Computed properties of CdHgPb3Se5 (Imm2)

CdHgPb3Se5 was modelled from CdHgZn3Se5 (Imm2; itself made from CdZn4Se5 by substitution) by replacing Zn by Pb.

We optimised the atoms and lattice with plane-wave PBE, keeping the symmetry. We then ran r2SCAN on the result. For comparison we relaxed it with the machine-learned potential PET-MAD-S 1.6.

Computing times, on virtual CPUs of a shared Intel Xeon (Granite Rapids) server
Method | k-points | One run
PBE | 7×7×7 | 5.7 min on 2 CPUs
r2SCAN | 7×7×7 | 3.5 min on 2 CPUs
PET-MAD-S 1.6 | n/a | under 1 s on 1 CPU
One run is the wall time to compute the 10-atom cell from scratch, at fixed geometry with those k-points, plus any analysis of its bands, orbitals and charges, which differs between methods.

A machine-learned potential finds that this structure, once disturbed, distorts and gains at least 68 meV per atom. Spin-orbit coupling is left out of the properties listed below, though the crystal holds Hg and Pb.

Property | PBE | PET-MAD-S 1.6 | r2SCAN
Band gap (eV) | 0.77 | n/a | 0.99
Formation energy (eV/atom) | −0.374 | −0.439 | n/a
Volume per atom (Å³) | 36.38 | 35.33 | n/a
Harmonic-mean hole mass (m_e) | 1.72 | n/a | 1.68

In PBE the gap is indirect; the valence edge is mainly Se p; the conduction edge is mainly Hg s, Pb p and Se p.

At 0 K, PET-MAD-S 1.6 finds it unstable, with imaginary vibration at the zone centre (down to 38i cm⁻¹).

The crystal is orthorhombic, Imm2 (No. 44), with a = 4.630 Å, b = 4.633 Å, c = 33.916 Å. Its sites are Pb 2a (0, 0, 0.9006), 2a (0, 0, 0.7047), 2a (0, 0, 0.0946); Se 2b (1/2, 0, 0.2594), 2b (0, 1/2, 0.1495), 2b (1/2, 0, 0.0397), 2b (1/2, 0, 0.4557), 2b (0, 1/2, 0.3457); Cd 2a (0, 0, 0.4976); Hg 2a (0, 0, 0.3026). Cd has 4 Se at 2.72 Å; Hg has 4 Se at 2.74 Å; Pb has 4 Se at 2.97 to 2.98 Å.